LiNi5F12 (Cmmm)

The starting structure is that of LiCu5F12 (Cmmm), with Cu replaced by Ni.

VASP relaxed the atoms and the lattice in PBE+U, with PBE PAW potentials (Li_sv, F, Ni_pv), a 520 eV cutoff, Gaussian smearing of 0.05 eV, U = 6.2 eV on Ni d and 5×5×3 k-points along the computed cell's own vectors. r2SCAN was run once at that geometry, with no U, from the same starting spins. The spins are collinear and spin–orbit coupling is left out, so no moment has an orbital part. An atom's moment is the part within a sphere round it, so the atoms' moments needn't add up to the cell's. In a test, such moments on V to Ni lay typically 0.2 to 0.4 μB from measured ordered moments. In a test, a search of spin orders like the one below ended with antiparallel spins for three in four known antiferromagnets, and with parallel ones for seven in eight ferromagnets.

Computing times, on virtual CPUs of a shared server
Method | k-points | Work | Runs | Total CPU time
PBE+U (VASP) | 5×5×3 | 1 cell of 18 atoms, relaxed | 10 | 14 h
r2SCAN (VASP) | 5×5×3 | 1 cell of 18 atoms, fixed geometry | 1 | 6.5 h
A total includes any relaxation, mostly from another method's geometry, and further runs for band edges, spin states, other properties or references, whose cells and meshes can differ.

In a metal, r2SCAN tends to overstate moments. The PBE+U formation energy is against the pure elements, each relaxed by the same method but with no U on Ni. It includes the fitted corrections of Wang et al. (2021) that the Materials Project uses: −0.462 eV for each F and −2.541 eV for each Ni. In a test on known compounds, such values lay typically 0.05 eV per atom from measured enthalpies, and over 0.18 in one case of ten. It doesn't show whether the crystal is stable against other compounds.

Property | Method and value
Net spin moment of the 18-atom cell | PBE+U gives 9.00 μB, r2SCAN gives 11.00 μB
Formation energy | PBE+U gives −2.339 eV/atom
Volume | PBE+U gives 11.14 Å³ per atom

In PBE+U the state given has parallel spins, and no gap or one of under 0.1 eV. Its spins started with sizes of 1 μB on Ni. The crystal was first relaxed from a start with parallel spins, and two other patterns of signs were then tried at that geometry. The first state is the one given. The nearest other had antiparallel spins that don't cancel, with a net moment of 1.01 μB for this cell, and lay 32 meV per atom of Ni above it. An order that wasn't tried may lie lower. The relaxation kept the symmetry of the atoms and their starting spins. Any distortions of under 0.02 Å were then averaged out. r2SCAN reached another spin state than PBE+U did.

The crystal is orthorhombic (Cmmm). Its 18-atom cell in JSON:
{"lattice_angstrom": [[3.2617, -3.3252, 0.0], [3.2617, 3.3252, 0.0], [0.0, 0.0, 9.2481]], "species": ["Li", "F", "F", "F", "F", "F", "F", "F", "F", "F", "F", "F", "F", "Ni", "Ni", "Ni", "Ni", "Ni"], "fractional": [[0.0, 0.0, 0.0], [0.1943, 0.1943, 0.5], [0.2024, 0.2024, 0.1693], [0.2024, 0.2024, 0.8307], [0.6959, 0.3041, 0.3321], [0.6959, 0.3041, 0.6679], [0.6951, 0.3049, 0.0], [0.3049, 0.6951, 0.0], [0.3041, 0.6959, 0.3321], [0.3041, 0.6959, 0.6679], [0.7976, 0.7976, 0.1693], [0.7976, 0.7976, 0.8307], [0.8057, 0.8057, 0.5], [0.0, 0.0, 0.3287], [0.0, 0.0, 0.6713], [0.5, 0.5, 0.1623], [0.5, 0.5, 0.5], [0.5, 0.5, 0.8377]]}

Spin moments in μB, in the same order of atoms:
PBE+U: 0.00 0.04 −0.04 −0.04 0.05 0.05 0.01 0.01 0.05 0.05 −0.04 −0.04 0.04 1.80 1.80 1.68 1.83 1.68
r2SCAN: 0.00 0.11 0.12 0.12 0.12 0.12 0.14 0.14 0.12 0.12 0.12 0.12 0.11 1.86 1.86 1.96 1.82 1.96